Relaxed structures: Mg2La3In

In Mg2La3In, every Mg atom was replaced by Ag or Cd. Each began in the structure of Mg2La3In, and the atoms and the lattice relaxed within its symmetry.

Ag2La3In (P4/mmm), relaxed in PBEsol:
{"group": "P4/mmm", "cell": {"a": 3.76, "c": 11.631}, "sites": [["Ag", "2h", 0.5, 0.5, 0.1599], ["In", "1d", 0.5, 0.5, 0.5], ["La", "1a", 0, 0, 0], ["La", "2g", 0, 0, 0.323]]}

Ag2La3In (P4/mmm), relaxed in r2SCAN+rVV10:
{"group": "P4/mmm", "cell": {"a": 3.793, "c": 11.798}, "sites": [["Ag", "2h", 0.5, 0.5, 0.1596], ["In", "1d", 0.5, 0.5, 0.5], ["La", "1a", 0, 0, 0], ["La", "2g", 0, 0, 0.323]]}

Cd2La3In (P4/mmm), relaxed in PBEsol:
{"group": "P4/mmm", "cell": {"a": 3.798, "c": 12.081}, "sites": [["Cd", "2h", 0.5, 0.5, 0.163], ["In", "1d", 0.5, 0.5, 0.5], ["La", "1a", 0, 0, 0], ["La", "2g", 0, 0, 0.3318]]}

Cd2La3In (P4/mmm), relaxed in r2SCAN+rVV10:
{"group": "P4/mmm", "cell": {"a": 3.855, "c": 12.129}, "sites": [["Cd", "2h", 0.5, 0.5, 0.1619], ["In", "1d", 0.5, 0.5, 0.5], ["La", "1a", 0, 0, 0], ["La", "2g", 0, 0, 0.3316]]}

Ag2La3In (P4/mmm), held on the lattice of Mg2La3In, relaxed in r2SCAN:
{"group": "P4/mmm", "cell": {"a": 3.967, "c": 11.998}, "sites": [["Ag", "2h", 0.5, 0.5, 0.1603], ["In", "1d", 0.5, 0.5, 0.5], ["La", "1a", 0, 0, 0], ["La", "2g", 0, 0, 0.3247]]}

Ag2La3In (P4/mmm), held on the lattice of Mg2La3In, relaxed in PBEsol:
{"group": "P4/mmm", "cell": {"a": 3.898, "c": 11.765}, "sites": [["Ag", "2h", 0.5, 0.5, 0.1604], ["In", "1d", 0.5, 0.5, 0.5], ["La", "1a", 0, 0, 0], ["La", "2g", 0, 0, 0.324]]}

Ag2La3In (P4/mmm), held on the lattice of Mg2La3In, relaxed in r2SCAN+rVV10:
{"group": "P4/mmm", "cell": {"a": 3.947, "c": 11.933}, "sites": [["Ag", "2h", 0.5, 0.5, 0.1602], ["In", "1d", 0.5, 0.5, 0.5], ["La", "1a", 0, 0, 0], ["La", "2g", 0, 0, 0.3243]]}
